Computed properties of AuSi4 (Ccce)

The starting structure is that of AuSn4 (Aea2), with Sn replaced by Si.

Method
The DFT code relaxed the cell in PBEsol, with the DFT code's soft PAW datasets, plane waves to 420 eV, Gaussian smearing of 0.1 eV. A copy was also relaxed with the machine-learned potential PET-OMat-S.

Computing times, on virtual CPUs of a shared Intel Xeon (Granite Rapids) server
Method | k-points | One run
PBEsol | 6×6×6 | 70 s on 1 CPU
r2SCAN+SOC | 6×6×6 | 11 min on 1 CPU
PET-OMat-S | n/a | under 1 s on 1 CPU
One run is the wall time to compute the 10-atom cell from scratch, at fixed geometry with those k-points, plus any analysis of its bands, orbitals and charges, which differs between methods.

A machine-learned potential finds that this structure, once disturbed, distorts and gains at least 137 meV per atom. The density of states is a broadened average over interpolated bands, and can be 20% or more from the value at the Fermi level itself.

Structure
The crystal is orthorhombic (Ccce). Its primitive cell in extended XYZ format, in Å:
10
Lattice="5.6381 0 0 0 2.7951 5.0691 0 -2.7951 5.0691" pbc="T T T"
Si 0.865 -0.848 6.446
Si 4.773 0.848 6.446
Si 1.954 1.947 6.446
Si 3.684 -1.947 6.446
Si 1.954 0.848 8.599
Si 3.684 -0.848 8.599
Si 0.865 0.848 3.53
Si 4.773 -0.848 3.53
Au 0 0 10.057
Au 2.819 0 4.988

Properties
Formation energy (eV/atom): PBEsol gives 0.174, PET-OMat-S gives 0.270
Volume per atom (Å³): PBEsol gives 15.98, PET-OMat-S gives 16.45
Density of states at E_F (states/eV per atom): PBEsol gives 0.40
Highest phonon at Γ (cm⁻¹): PBEsol gives 364, PET-OMat-S gives 370

It has no band gap in PBEsol, and the states at the Fermi level are mainly Si p and Si s.

Stability
At 0 K, PBEsol finds it unstable against strain. In PBEsol it is unstable against its elements.